Cubic Be15Ta6Ni8 from first principles

The starting structure is Materials Project mp-1208343.

Method
VASP relaxed the atoms and the lattice in PBE, with PBE PAW potentials (Be, Ni_pv, Ta_pv), a 520 eV cutoff, Gaussian smearing of 0.1 eV and 4×4×4 k-points along the computed cell's own vectors. The spins are collinear and spin–orbit coupling is left out, so no moment has an orbital part. An atom's moment is the part within a sphere round it, so the atoms' moments needn't add up to the cell's.

Computing times, on virtual CPUs of a shared Intel Xeon server
Method | k-points | Work | Runs | Total CPU time
PBE (VASP) | 4×4×4 | 1 cell of 29 atoms, relaxed | 4 | 78 min
A total includes any relaxation, mostly from another method's geometry, and further runs for band edges, spin states, other properties or references, whose cells and meshes can differ.

The PBE formation energy is against the pure elements, each relaxed by the same method, and has no fitted corrections. In a test on known compounds, such values lay typically 0.05 eV per atom from measured enthalpies, and over 0.18 in one case of ten. It doesn't show whether the crystal is stable against other compounds.

Structure
The crystal is cubic (Fm-3m). Its 29-atom cell in JSON:
{"lattice_angstrom": [[0.0, 5.3376, 5.3376], [5.3376, 0.0, 5.3376], [5.3376, 5.3376, 0.0]], "species": ["Be", "Be", "Be", "Be", "Be", "Be", "Be", "Be", "Be", "Be", "Be", "Be", "Be", "Be", "Be", "Ni", "Ni", "Ni", "Ni", "Ni", "Ni", "Ni", "Ni", "Ta", "Ta", "Ta", "Ta", "Ta", "Ta"], "fractional": [[0.3269, 0.3269, 0.3269], [0.6731, 0.6731, 0.6731], [0.3269, 0.3269, 0.0194], [0.3269, 0.0194, 0.3269], [0.6731, 0.6731, 0.9806], [0.6731, 0.9806, 0.6731], [0.0194, 0.3269, 0.3269], [0.9806, 0.6731, 0.6731], [0.5, 0.0, 0.0], [0.0, 0.5, 0.5], [0.0, 0.5, 0.0], [0.5, 0.0, 0.5], [0.0, 0.0, 0.5], [0.5, 0.5, 0.0], [0.0, 0.0, 0.0], [0.1226, 0.1226, 0.1226], [0.8774, 0.8774, 0.8774], [0.1226, 0.1226, 0.6321], [0.1226, 0.6321, 0.1226], [0.8774, 0.8774, 0.3679], [0.8774, 0.3679, 0.8774], [0.6321, 0.1226, 0.1226], [0.3679, 0.8774, 0.8774], [0.7028, 0.2972, 0.2972], [0.2972, 0.7028, 0.7028], [0.2972, 0.7028, 0.2972], [0.7028, 0.2972, 0.7028], [0.2972, 0.2972, 0.7028], [0.7028, 0.7028, 0.2972]]}

Spin moments in μB, in the same order of atoms:
PBE: 0.00 0.00 0.00 0.00 0.00 0.00 0.00 0.00 0.00 0.00 0.00 0.00 0.00 0.00 0.00 0.00 0.00 0.00 0.00 0.00 0.00 0.00 0.00 0.00 0.00 0.00 0.00 0.00 0.00

Results
Net spin moment of the 29-atom cell: PBE gives 0.00 μB
Formation energy: PBE gives −0.409 eV/atom
Volume: PBE gives 10.49 Å³ per atom

In PBE the state given has no atom with a moment of 0.1 μB or more, and no gap or one of under 0.1 eV. Its spins started with sizes of 1.5 μB on Ni. The crystal was first relaxed from a start with parallel spins, and two other patterns of signs were then tried at that geometry. Both ended with much the same moments as the first. An order that wasn't tried may lie lower. The relaxation kept the symmetry of the atoms and their starting spins. Any distortions of under 0.02 Å were then averaged out.